Relaxed structures: Ga8Te3Se5

Sheets with different numbers of (100) layers were taken from layered Ga8Te3Se5, stacked as in the bulk. Indices refer to the conventional cell of the ordered crystal (Cm). On the hexagonal axes of the simpler crystal in which Se and Te aren't told apart, (100) is of the type {0001}. Each sheet stands free in vacuum, and its atoms and in-plane lattice relaxed.

Ga8Te3Se5 (Cm), relaxed in r2SCAN+rVV10 (our DFT code):
{"group": "Cm", "cell": {"a": 16.548, "b": 3.886, "c": 13.414, "beta": 97.57}, "sites": [["Ga", "2a", 0.0694, 0.5, 0.7672], ["Ga", "2a", 0.0699, 0, 0.006], ["Ga", "2a", 0.0724, 0, 0.5138], ["Ga", "2a", 0.0728, 0.5, 0.2587], ["Ga", "2a", 0.4209, 0, 0.7396], ["Ga", "2a", 0.4221, 0.5, 0.9865], ["Ga", "2a", 0.4245, 0.5, 0.4883], ["Ga", "2a", 0.4248, 0, 0.2366], ["Se", "2a", 0.138, 0, 0.8555], ["Se", "2a", 0.3523, 0.5, 0.8101], ["Se", "2a", 0.3556, 0, 0.0597], ["Se", "2a", 0.3568, 0, 0.5602], ["Se", "2a", 0.3581, 0.5, 0.3099], ["Te", "2a", 0.1525, 0.5, 0.6139], ["Te", "2a", 0.1527, 0.5, 0.1018], ["Te", "2a", 0.1533, 0, 0.3581]]}

Ga8Te3Se5 (Cm), relaxed in HSE06+D3 (VASP):
{"group": "Cm", "cell": {"a": 16.782, "b": 3.886, "c": 13.422, "beta": 97.47}, "sites": [["Ga", "2a", 0.0688, 0.5, 0.7669], ["Ga", "2a", 0.0692, 0, 0.0058], ["Ga", "2a", 0.072, 0, 0.5138], ["Ga", "2a", 0.0722, 0.5, 0.2589], ["Ga", "2a", 0.4216, 0, 0.7394], ["Ga", "2a", 0.4224, 0.5, 0.9866], ["Ga", "2a", 0.4252, 0.5, 0.4884], ["Ga", "2a", 0.4253, 0, 0.2368], ["Se", "2a", 0.1361, 0, 0.8552], ["Se", "2a", 0.3542, 0.5, 0.8101], ["Se", "2a", 0.3572, 0, 0.0602], ["Se", "2a", 0.3585, 0, 0.5603], ["Se", "2a", 0.3598, 0.5, 0.3104], ["Te", "2a", 0.1508, 0.5, 0.1016], ["Te", "2a", 0.151, 0.5, 0.6137], ["Te", "2a", 0.1516, 0, 0.3579]]}

A sheet of Ga8Te3Se5 (Cm), 1 layer, relaxed in r2SCAN+D3(BJ) (our DFT code):
16
Lattice="3.8879 0 0 0 13.3978 0 0 0 18.0263" pbc="T T F"
Te 1.944 5.495 6.532
Te 0 8.933 6.527
Te 1.944 12.376 6.553
Se 0 2.235 6.82
Ga 0 6.662 7.849
Ga 0 0.068 7.927
Ga 1.944 3.279 7.931
Ga 1.944 10.089 7.85
Ga 0 6.688 10.28
Ga 1.944 10.06 10.281
Ga 0 0.006 10.354
Ga 1.944 3.332 10.36
Se 1.944 5.594 11.404
Se 0 8.931 11.368
Se 1.944 12.27 11.434
Se 0 2.234 11.477

A sheet of Ga8Te3Se5 (Cm), 1 layer, relaxed in rVV10 (our DFT code):
16
Lattice="3.972 0 0 0 13.6784 0 0 0 18.0263" pbc="T T F"
Te 1.986 5.612 6.483
Te 0 9.12 6.476
Te 1.986 12.634 6.505
Se 0 2.281 6.772
Ga 0 6.802 7.825
Ga 1.986 10.298 7.825
Ga 0 0.067 7.903
Ga 1.986 3.351 7.909
Ga 0 6.829 10.303
Ga 1.986 10.269 10.303
Ga 0 0.006 10.376
Ga 1.986 3.402 10.385
Se 0 9.118 11.418
Se 0 2.28 11.527
Se 1.986 5.712 11.454
Se 1.986 12.526 11.484

A sheet of Ga8Te3Se5 (Cm), 1 layer, relaxed in r2SCAN+rVV10 (our DFT code):
16
Lattice="3.8835 0 0 0 13.3822 0 0 0 18.0263" pbc="T T F"
Te 1.942 5.49 6.53
Te 0 8.923 6.525
Te 1.942 12.362 6.551
Se 0 2.232 6.817
Ga 0 0.067 7.928
Ga 1.942 3.275 7.93
Ga 0 6.655 7.85
Ga 1.942 10.077 7.851
Ga 0 6.68 10.28
Ga 1.942 10.048 10.281
Ga 0 0.006 10.354
Ga 1.942 3.328 10.359
Se 1.942 5.587 11.406
Se 0 8.92 11.371
Se 1.942 12.255 11.437
Se 0 2.231 11.478

A sheet of Ga8Te3Se5 (Cm), 1 layer, relaxed in HSE06+D3 (VASP):
16
Lattice="3.8859 0 0 0 13.4162 0 0 0 18.0263" pbc="T T F"
Te 1.943 5.506 6.519
Te 0 8.945 6.516
Te 1.943 12.391 6.539
Se 0 2.238 6.806
Ga 0 6.673 7.843
Ga 1.943 10.103 7.844
Ga 0 0.068 7.915
Ga 1.943 3.286 7.918
Ga 0 6.696 10.294
Ga 1.943 10.073 10.294
Ga 0 0.007 10.363
Ga 1.943 3.336 10.368
Se 1.943 5.599 11.417
Se 0 8.942 11.382
Se 1.943 12.287 11.445
Se 0 2.236 11.486

A sheet of Ga8Te3Se5 (Cm), 2 layers, relaxed in r2SCAN+D3(BJ) (our DFT code):
32
Lattice="3.8888 0 0 0 13.4005 0 0 0 26.1647" pbc="T T F"
Te 1.944 5.486 6.502
Te 0 8.927 6.486
Te 1.944 12.372 6.505
Se 0 2.231 6.782
Ga 0 6.659 7.812
Ga 1.944 10.086 7.806
Ga 0 0.06 7.88
Ga 1.944 3.268 7.9
Ga 0 6.685 10.241
Ga 1.944 10.06 10.235
Ga 1.944 3.315 10.33
Ga 0 13.399 10.304
Se 0 8.932 11.322
Se 0 2.213 11.444
Se 1.944 5.587 11.359
Se 1.944 12.271 11.383
Te 0 4.427 14.725
Te 1.944 7.856 14.722
Te 0 11.286 14.74
Se 1.944 1.151 14.97
Ga 1.944 5.588 16.044
Ga 0 9.006 16.047
Ga 0 2.191 16.089
Ga 1.944 12.391 16.097
Ga 0 2.247 18.521
Ga 1.944 5.61 18.471
Ga 0 8.978 18.475
Ga 1.944 12.331 18.524
Se 1.944 1.156 19.644
Se 0 4.503 19.58
Se 1.944 7.851 19.563
Se 0 11.199 19.607

A sheet of Ga8Te3Se5 (Cm), 2 layers, relaxed in rVV10 (our DFT code):
32
Lattice="3.9801 0 0 0 13.7036 0 0 0 26.1647" pbc="T T F"
Te 1.99 5.613 6.49
Te 0 9.132 6.468
Te 1.99 12.654 6.486
Se 0 2.286 6.767
Ga 0 6.813 7.818
Ga 1.99 10.317 7.809
Ga 0 0.063 7.882
Ga 1.99 3.345 7.913
Ga 0 6.838 10.295
Ga 1.99 10.29 10.288
Ga 0 -0.001 10.354
Ga 1.99 3.388 10.392
Se 1.99 5.715 11.441
Se 0 9.137 11.404
Se 0 2.259 11.531
Se 1.99 12.553 11.462
Te 0 4.53 14.649
Te 1.99 8.032 14.642
Te 0 11.539 14.66
Se 1.99 1.175 14.884
Ga 0 2.241 16.031
Ga 1.99 5.715 15.993
Ga 0 9.206 15.991
Ga 1.99 12.669 16.038
Ga 0 2.294 18.513
Ga 1.99 5.735 18.469
Ga 0 9.178 18.468
Ga 1.99 12.607 18.514
Se 0 4.6 19.597
Se 1.99 8.027 19.583
Se 0 11.451 19.621
Se 1.99 1.18 19.658

A sheet of Ga8Te3Se5 (Cm), 2 layers, relaxed in r2SCAN+rVV10 (our DFT code):
32
Lattice="3.8869 0 0 0 13.393 0 0 0 26.1647" pbc="T T F"
Te 1.943 5.484 6.503
Te 0 8.922 6.487
Te 1.943 12.365 6.505
Se 0 2.23 6.781
Ga 0 6.656 7.815
Ga 1.943 10.081 7.808
Ga 0 0.06 7.88
Ga 1.943 3.266 7.901
Ga 0 6.681 10.244
Ga 1.943 10.054 10.238
Ga 1.943 3.313 10.333
Ga 0 13.391 10.305
Se 0 8.927 11.329
Se 0 2.211 11.449
Se 1.943 5.583 11.366
Se 1.943 12.264 11.389
Te 0 4.425 14.72
Te 1.943 7.851 14.716
Te 0 11.28 14.734
Se 1.943 1.15 14.963
Ga 1.943 5.585 16.042
Ga 0 9.001 16.045
Ga 0 2.19 16.086
Ga 1.943 12.384 16.095
Ga 0 2.245 18.519
Ga 1.943 5.607 18.47
Ga 0 8.973 18.473
Ga 1.943 12.323 18.522
Se 1.943 1.156 19.643
Se 0 4.5 19.58
Se 1.943 7.846 19.564
Se 0 11.192 19.607

A sheet of Ga8Te3Se5 (Cm), 2 layers, relaxed in HSE06+D3 (VASP):
32
Lattice="3.8836 0 0 0 13.4104 0 0 0 26.1647" pbc="T T F"
Te 1.942 5.495 6.401
Te 0 8.935 6.389
Te 1.942 12.38 6.41
Se 0 2.234 6.682
Ga 0 6.666 7.72
Ga 1.942 10.094 7.716
Ga 0 0.063 7.787
Ga 1.942 3.276 7.801
Ga 0 -0.001 10.233
Ga 0 6.688 10.169
Ga 1.942 10.066 10.166
Ga 1.942 3.32 10.251
Se 1.942 5.589 11.288
Se 0 8.935 11.253
Se 1.942 12.278 11.314
Se 0 2.219 11.367
Te 0 4.428 14.793
Te 1.942 7.86 14.788
Te 0 11.295 14.809
Se 1.942 1.153 15.049
Ga 1.942 5.592 16.115
Ga 0 9.012 16.118
Ga 0 2.196 16.168
Ga 1.942 12.4 16.172
Ga 0 2.248 18.619
Ga 1.942 5.612 18.564
Ga 0 8.982 18.567
Ga 1.942 12.336 18.619
Se 1.942 1.154 19.742
Se 0 4.507 19.678
Se 1.942 7.854 19.658
Se 0 11.203 19.704
